Crystal record: Al7N3Sb4 (R3)

This crystal was modelled from Ga7N3As4 (R3; itself made from GaAs by substitution) by replacing As by Sb, then replacing Ga by Al.

r2SCAN: meta-GGA DFT (our DFT code), gave the structure
G0W0@HSE06: many-body GW (VASP), at the r2SCAN geometry
PBEsol: plane-wave DFT (our DFT code), relaxed for itself

Computing times, on virtual CPUs of a shared AMD EPYC server
Method | k-points | One run
r2SCAN (our DFT code) | 5×5×5 | 78 s on 1 CPU
PBEsol (our DFT code) | 5×5×5 | 37 s on 1 CPU
rSCAN (VASP) | 5×5×5 | not given
v2-sregTM (VASP) | 5×5×5 | not given
HSE06 (our DFT code) | 5×5×5 | 61 s on 4 CPUs
G0W0@HSE06 (VASP) | 2×2×2 | not given
evGW0@r2SCAN (VASP) | 2×2×2 | not given
One run is the wall time to compute the 14-atom cell from scratch, at fixed geometry with those k-points, plus any analysis of its bands, orbitals and charges, which differs between methods.

The G0W0@HSE06 gap is rough, as its basis and k-mesh aren't fully converged. Spin-orbit coupling is left out of the properties listed below, though the crystal holds Sb.

Property | r2SCAN | G0W0@HSE06 | PBEsol
Band gap (eV) | 1.05 | 1.43 | 0.71
Formation energy (eV/atom) | −0.435 | n/a | −0.373
Volume per atom (Å³) | 18.72 | n/a | 18.43
Bulk modulus (GPa) | n/a | n/a | 88

In r2SCAN the gap is indirect. The self-consistent evGW0@r2SCAN in the program VASP gives a band gap of 1.32 eV.

At 0 K, r2SCAN finds no imaginary vibration at the zone centre.

The crystal is trigonal (R3). Its primitive cell in fractional coordinates:
a, b, c = 6.491, 6.491, 6.491 Å; α, β, γ = 99.02°, 99.02°, 99.02°
N 0.3927 0.5536 0.8035
N 0.8035 0.3927 0.5536
N 0.5536 0.8035 0.3927
Al 0.0206 0.0206 0.0206
Al 0.646 0.4268 0.7859
Al 0.4268 0.7859 0.646
Al 0.1129 0.3846 0.634
Al 0.7859 0.646 0.4268
Al 0.634 0.1129 0.3846
Al 0.3846 0.634 0.1129
Sb 0.2988 0.2988 0.2988
Sb 0.9643 0.6367 0.0896
Sb 0.6367 0.0896 0.9643
Sb 0.0896 0.9643 0.6367